Relaxed structures: Mg2PtSi

One point defect at a time was put into Mg2PtSi: Mg vacancy; Pt-on-Si antisite. The perfect cell has 32 atoms. Its lattice was held, and the atoms relaxed.

A neutral Mg vacancy in Mg2PtSi (P63/mmc), 32-atom cell, relaxed in LDA (VASP):
{"group": "P3m1", "cell": {"a": 8.491, "c": 8.397}, "sites": [["Mg", "1a", 0, 0, 0.0875], ["Mg", "1a", 0, 0, 0.4242], ["Mg", "1b", "1/3", "2/3", 0.8933], ["Mg", "3d", 0.0691, 0.5346, 0.4443], ["Mg", "3d", 0.3237, 0.1619, 0.9117], ["Mg", "3d", 0.3556, 0.1778, 0.5722], ["Mg", "3d", 0.5039, 0.0079, 0.0895], ["Pt", "1a", 0, 0, 0.7455], ["Pt", "1b", "1/3", "2/3", 0.2263], ["Pt", "3d", 0.3327, 0.1664, 0.2495], ["Pt", "3d", 0.503, 0.0061, 0.7555], ["Si", "1c", "2/3", "1/3", 0.2783], ["Si", "1c", "2/3", "1/3", 0.7653], ["Si", "3d", 0.166, 0.3319, 0.2471], ["Si", "3d", 0.169, 0.338, 0.729]]}

A neutral Pt-on-Si antisite in Mg2PtSi (P63/mmc), 32-atom cell, relaxed in LDA (VASP):
{"group": "P-6m2", "cell": {"a": 8.491, "c": 8.397}, "sites": [["Mg", "2h", "1/3", "2/3", 0.1726], ["Mg", "2i", "2/3", "1/3", 0.3306], ["Mg", "6n", 0.1589, 0.3177, 0.3376], ["Mg", "6n", 0.3353, 0.1676, 0.1675], ["Pt", "1b", 0, 0, 0.5], ["Pt", "1d", "1/3", "2/3", 0.5], ["Pt", "1e", "2/3", "1/3", 0], ["Pt", "3j", 0.1663, 0.3326, 0], ["Pt", "3k", 0.3614, 0.1807, 0.5], ["Si", "1a", 0, 0, 0], ["Si", "3j", 0.0009, 0.5005, 0], ["Si", "3k", 0.0037, 0.5019, 0.5]]}
